Relaxed structures: InNiSn

One point defect at a time was put into InNiSn: In-on-Ni antisite; Sn-on-In antisite. The perfect cell has 24 atoms. Its lattice was held, and the atoms relaxed.

InNiSn (F-43m), relaxed in rMS-RPBEl (VASP):
{"group": "F-43m", "cell": {"a": 6.178}, "sites": [["In", "4d", 0.25, 0.25, 0.75], ["Ni", "4a", 0, 0, 0], ["Sn", "4c", 0.25, 0.25, 0.25]]}

InNiSn (F-43m), relaxed in WC (SIESTA):
{"group": "F-43m", "cell": {"a": 6.172}, "sites": [["In", "4d", 0.25, 0.25, 0.75], ["Ni", "4a", 0, 0, 0], ["Sn", "4c", 0.25, 0.25, 0.25]]}

A neutral In-on-Ni antisite in InNiSn (F-43m), 24-atom cell, relaxed in r2SCAN (our DFT code):
{"group": "F-43m", "cell": {"a": 12.336}, "sites": [["In", "4a", 0, 0, 0], ["In", "16e", 0.1228, 0.1228, 0.6228], ["In", "16e", 0.1349, 0.1349, 0.1349], ["Ni", "4b", 0, 0, 0.5], ["Ni", "24g", 0.0007, 0.25, 0.75], ["Sn", "16e", 0.1229, 0.1229, 0.3771], ["Sn", "16e", 0.1343, 0.1343, 0.8657]]}

A neutral In-on-Ni antisite in InNiSn (F-43m), 24-atom cell, relaxed in PBEsol (our DFT code):
{"group": "F-43m", "cell": {"a": 12.278}, "sites": [["In", "4a", 0, 0, 0], ["In", "16e", 0.1227, 0.1227, 0.6227], ["In", "16e", 0.1345, 0.1345, 0.1345], ["Ni", "4b", 0, 0, 0.5], ["Ni", "24g", 0.0006, 0.25, 0.75], ["Sn", "16e", 0.1231, 0.1231, 0.3769], ["Sn", "16e", 0.1345, 0.1345, 0.8655]]}

A neutral In-on-Ni antisite in InNiSn (F-43m), 24-atom cell, relaxed in LDA (VASP):
{"group": "F-43m", "cell": {"a": 12.164}, "sites": [["In", "4a", 0, 0, 0], ["In", "16e", 0.1226, 0.1226, 0.6226], ["In", "16e", 0.1344, 0.1344, 0.1344], ["Ni", "4b", 0, 0, 0.5], ["Ni", "24g", 0.0005, 0.25, 0.75], ["Sn", "16e", 0.1231, 0.1231, 0.3769], ["Sn", "16e", 0.1345, 0.1345, 0.8655]]}

A neutral In-on-Ni antisite in InNiSn (F-43m), 24-atom cell, relaxed in rMS-RPBEl (VASP):
{"group": "F-43m", "cell": {"a": 12.356}, "sites": [["In", "4a", 0, 0, 0], ["In", "16e", 0.1227, 0.1227, 0.6227], ["In", "16e", 0.1346, 0.1346, 0.1346], ["Ni", "4b", 0, 0, 0.5], ["Ni", "24g", 0.0007, 0.25, 0.75], ["Sn", "16e", 0.123, 0.123, 0.377], ["Sn", "16e", 0.1345, 0.1345, 0.8655]]}

A neutral In-on-Ni antisite in InNiSn (F-43m), 24-atom cell, relaxed in WC (SIESTA):
{"group": "F-43m", "cell": {"a": 12.344}, "sites": [["In", "4a", 0, 0, 0], ["In", "16e", 0.1226, 0.1226, 0.6226], ["In", "16e", 0.1344, 0.1344, 0.1344], ["Ni", "4b", 0, 0, 0.5], ["Ni", "24g", 0.0006, 0.25, 0.75], ["Sn", "16e", 0.1231, 0.1231, 0.3769], ["Sn", "16e", 0.1343, 0.1343, 0.8657]]}

A neutral Sn-on-In antisite in InNiSn (F-43m), 24-atom cell, relaxed in r2SCAN (our DFT code):
{"group": "F-43m", "cell": {"a": 12.336}, "sites": [["In", "4c", 0.25, 0.25, 0.25], ["In", "24f", 0, 0, 0.2501], ["Ni", "16e", 0.1246, 0.1246, 0.1246], ["Ni", "16e", 0.1265, 0.1265, 0.6265], ["Sn", "4a", 0, 0, 0], ["Sn", "4b", 0, 0, 0.5], ["Sn", "4d", 0.25, 0.25, 0.75], ["Sn", "24g", 0.0021, 0.25, 0.25]]}

A neutral Sn-on-In antisite in InNiSn (F-43m), 24-atom cell, relaxed in PBEsol (our DFT code):
{"group": "F-43m", "cell": {"a": 12.278}, "sites": [["In", "4c", 0.25, 0.25, 0.25], ["In", "24f", 0, 0, 0.2501], ["Ni", "16e", 0.1244, 0.1244, 0.1244], ["Ni", "16e", 0.1261, 0.1261, 0.6261], ["Sn", "4a", 0, 0, 0], ["Sn", "4b", 0, 0, 0.5], ["Sn", "4d", 0.25, 0.25, 0.75], ["Sn", "24g", 0.0021, 0.25, 0.25]]}

A neutral Sn-on-In antisite in InNiSn (F-43m), 24-atom cell, relaxed in LDA (VASP):
{"group": "F-43m", "cell": {"a": 12.164}, "sites": [["In", "4c", 0.25, 0.25, 0.25], ["In", "24f", 0, 0, 0.2501], ["Ni", "16e", 0.1244, 0.1244, 0.1244], ["Ni", "16e", 0.1261, 0.1261, 0.6261], ["Sn", "4a", 0, 0, 0], ["Sn", "4b", 0, 0, 0.5], ["Sn", "4d", 0.25, 0.25, 0.75], ["Sn", "24g", 0.0022, 0.25, 0.25]]}

A neutral Sn-on-In antisite in InNiSn (F-43m), 24-atom cell, relaxed in rMS-RPBEl (VASP):
{"group": "F-43m", "cell": {"a": 12.356}, "sites": [["In", "4c", 0.25, 0.25, 0.25], ["In", "24f", 0, 0, 0.2501], ["Ni", "16e", 0.1244, 0.1244, 0.1244], ["Ni", "16e", 0.1262, 0.1262, 0.6262], ["Sn", "4a", 0, 0, 0], ["Sn", "4b", 0, 0, 0.5], ["Sn", "4d", 0.25, 0.25, 0.75], ["Sn", "24g", 0.002, 0.25, 0.25]]}

A neutral Sn-on-In antisite in InNiSn (F-43m), 24-atom cell, relaxed in WC (SIESTA):
{"group": "F-43m", "cell": {"a": 12.344}, "sites": [["In", "4c", 0.25, 0.25, 0.25], ["In", "24f", 0, 0, 0.2501], ["Ni", "16e", 0.1244, 0.1244, 0.1244], ["Ni", "16e", 0.126, 0.126, 0.626], ["Sn", "4a", 0, 0, 0], ["Sn", "4b", 0, 0, 0.5], ["Sn", "4d", 0.25, 0.25, 0.75], ["Sn", "24g", 0.0021, 0.25, 0.25]]}
